Relaxed structures: WSe2

In WSe2, one W atom in 8 was replaced by Cr, Fe or Hf. All runs used one cell of 24 atoms, in which the atoms and the lattice relaxed.

Cr substituting for W in WSe2 (P63/mmc), 1 in 8, relaxed in r2SCAN+rVV10:
{"group": "P-6m2", "cell": {"a": 6.582, "c": 13.107}, "sites": [["Cr", "1a", 0, 0, 0], ["Se", "2g", 0, 0, 0.3728], ["Se", "2i", "2/3", "1/3", 0.1274], ["Se", "6n", 0.0001, 0.5001, 0.3727], ["Se", "6n", 0.162, 0.324, 0.1237], ["W", "1f", "2/3", "1/3", 0.5], ["W", "3j", 0.5002, 0.0004, 0], ["W", "3k", 0.1667, 0.3333, 0.5]]}

Cr substituting for W in WSe2 (P63/mmc), 1 in 8, relaxed in rVV10:
{"group": "P-6m2", "cell": {"a": 6.687, "c": 13.14}, "sites": [["Cr", "1a", 0, 0, 0], ["Se", "2g", 0, 0, 0.3708], ["Se", "2i", "2/3", "1/3", 0.1295], ["Se", "6n", 0.0002, 0.5001, 0.3706], ["Se", "6n", 0.1621, 0.3241, 0.1257], ["W", "1f", "2/3", "1/3", 0.5], ["W", "3j", 0.5002, 0.0005, 0], ["W", "3k", 0.1667, 0.3333, 0.5]]}

Fe substituting for W in WSe2 (P63/mmc), 1 in 8, spin-polarized, relaxed in r2SCAN+rVV10:
{"group": "P-6m2", "cell": {"a": 6.616, "c": 13.08}, "sites": [["Fe", "1a", 0, 0, 0], ["Se", "2g", 0, 0, 0.373], ["Se", "2i", "2/3", "1/3", 0.128], ["Se", "6n", 0.0001, 0.5001, 0.3729], ["Se", "6n", 0.1638, 0.3276, 0.1234], ["W", "1f", "2/3", "1/3", 0.5], ["W", "3j", 0.5019, 0.0038, 0], ["W", "3k", "1/6", 0.3333, 0.5]]}

Fe substituting for W in WSe2 (P63/mmc), 1 in 8, spin-polarized, relaxed in rVV10:
{"group": "P-6m2", "cell": {"a": 6.719, "c": 13.105}, "sites": [["Fe", "1a", 0, 0, 0], ["Se", "2g", 0, 0, 0.3708], ["Se", "2i", "2/3", "1/3", 0.1303], ["Se", "6n", 0.0002, 0.5001, 0.3707], ["Se", "6n", 0.1629, 0.3259, 0.1248], ["W", "1f", "2/3", "1/3", 0.5], ["W", "3j", 0.5019, 0.0038, 0], ["W", "3k", 0.1667, 0.3333, 0.5]]}

Hf substituting for W in WSe2 (P63/mmc), 1 in 8, relaxed in r2SCAN+rVV10:
{"group": "P-6m2", "cell": {"a": 6.691, "c": 13.007}, "sites": [["Hf", "1a", 0, 0, 0], ["Se", "2g", 0, 0, 0.3734], ["Se", "2i", "2/3", "1/3", 0.123], ["Se", "6n", 0, 0.5, 0.3733], ["Se", "6n", 0.1704, 0.3409, 0.1306], ["W", "1f", "2/3", "1/3", 0.5], ["W", "3j", 0.0106, 0.5053, 0], ["W", "3k", 0.1667, 0.3334, 0.5]]}

Hf substituting for W in WSe2 (P63/mmc), 1 in 8, relaxed in rVV10:
{"group": "P-6m2", "cell": {"a": 6.792, "c": 13.077}, "sites": [["Hf", "1a", 0, 0, 0], ["Se", "2g", 0, 0, 0.3716], ["Se", "2i", "2/3", "1/3", 0.1246], ["Se", "6n", 0.1702, 0.3405, 0.1324], ["Se", "6n", 0.5, 0, 0.3715], ["W", "1f", "2/3", "1/3", 0.5], ["W", "3j", 0.011, 0.5055, 0], ["W", "3k", 0.1667, 0.3334, 0.5]]}
